Crystal record: InHBrI (P3m1)

InHBrI was derived from YHBrI (P-3m1) by replacing Y by Lu, then rearranging the Br and I atoms into a pattern of space group P3m1, then replacing Lu by In.

Method
Structure relaxed by r2SCAN+D3(BJ) in the program VASP. Also run on that structure: TASK (VASP). Relaxed separately: rev-vdW-DF2 (VASP).

Computing times, on virtual CPUs of a shared Intel Xeon server
Method | k-points | One run
r2SCAN+D3(BJ) (VASP) | 10×10×1 | not given
r2SCAN+D3(BJ) (GPAW) | 10×10×1 | 3.4 min on 8 CPUs
rev-vdW-DF2 (VASP) | 10×10×1 | not given
TASK (VASP) | 10×10×1 | not given
HSE06+D3(BJ) (VASP) | 6×6×1 | not given
One run is the wall time to compute the 16-atom cell from scratch, at fixed geometry with those k-points, plus any analysis of its bands, orbitals and charges, which differs between methods.

A machine-learned potential finds that this structure, once disturbed, distorts and gains at least 234 meV per atom. The formation energy's elemental references include the Br2 molecule and the I2 molecule. TASK is a meta-GGA for band gaps, whose exchange depends strongly on the kinetic energy density, with LDA correlation. The density of states is a broadened average over interpolated bands, and can be 20% or more from the value at the Fermi level itself.

Structure
The crystal is trigonal (P3m1). Its primitive cell in POSCAR format:
InHBrI
1.0
3.7663 0 0
-1.8832 3.2617 0
0 0 30.2255
H Br I In
4 4 4 4
Direct
0.3333 0.6667 0.117
0.3333 0.6667 0.6285
0.6667 0.3333 0.3783
0.6667 0.3333 0.8786
0.3333 0.6667 0.4449
0.3333 0.6667 0.9449
0.6667 0.3333 0.0504
0.6667 0.3333 0.6947
0.6667 0.3333 0.556
0.3333 0.6667 0.3055
0.3333 0.6667 0.8061
0.6667 0.3333 0.1895
0 0 0.1145
0 0 0.6301
0 0 0.3803
0 0 0.8808

Properties
Property | Method and value
Formation energy (eV/atom) | r2SCAN+D3(BJ) gives −0.303, rev-vdW-DF2 gives −0.257
Volume per atom (Å³) | r2SCAN+D3(BJ) gives 23.21, rev-vdW-DF2 gives 23.32
Density of states within 0.4 eV of E_F (states/eV per atom) | r2SCAN+D3(BJ) gives 0.25, rev-vdW-DF2 gives 0.47, TASK gives 0.17

It has no band gap in r2SCAN+D3(BJ), and the states at the Fermi level are mainly I p and In s.